Crystal record: Li3AuCl4 (I4/mmm)

This crystal was built from Ag3AuCl4 (I4/mmm; itself made from AgCl by substitution) by replacing Ag by Li.

How was it computed?
The geometry is from PBE (VASP, 520 eV cutoff) under symmetry constraints. Values from the machine-learned potential PET-OMat-S follow a separate relaxation.

Computing times, on virtual CPUs of a shared server
Method | k-points | One run
PBE (VASP) | 9×9×9 | 3.4 min on 2 CPUs
PET-OMat-S | n/a | under 1 s on 1 CPU
One run is the wall time to compute the 8-atom cell from scratch, at fixed geometry with those k-points, plus any analysis of its bands, orbitals and charges, which differs between methods.

A machine-learned potential finds that this structure, once disturbed, distorts and gains at least 89 meV per atom. The density of states is a broadened average over interpolated bands, and can be 20% or more from the value at the Fermi level itself.

What does the calculation predict?
Property | Method and value
Formation energy (eV/atom) | PBE gives −1.319, PET-OMat-S gives −1.442
Volume per atom (Å³) | PBE gives 19.20, PET-OMat-S gives 19.12
Bulk modulus (GPa) | PET-OMat-S gives 32
Density of states at E_F (states/eV per atom) | PBE gives 0.09

It has no band gap in PBE, and the states at the Fermi level are mainly Au s, Au d and Cl p.

What is known of its stability?
At 0 K, PET-OMat-S finds it unstable, with imaginary vibration at the zone centre (down to 56i cm⁻¹).

Where are the atoms?
data_Li3AuCl4
_symmetry_space_group_name_H-M 'I4/mmm'
_symmetry_Int_Tables_number 139
_cell_length_a 5.186
_cell_length_b 5.186
_cell_length_c 11.426
_cell_angle_alpha 90
_cell_angle_beta 90
_cell_angle_gamma 90
loop_
_atom_site_label
_atom_site_fract_x
_atom_site_fract_y
_atom_site_fract_z
Cl1 0 0 0.278
Cl2 0 0.5 0
Li1 0 0.5 0.25
Li2 0 0 0.5
Au1 0 0 0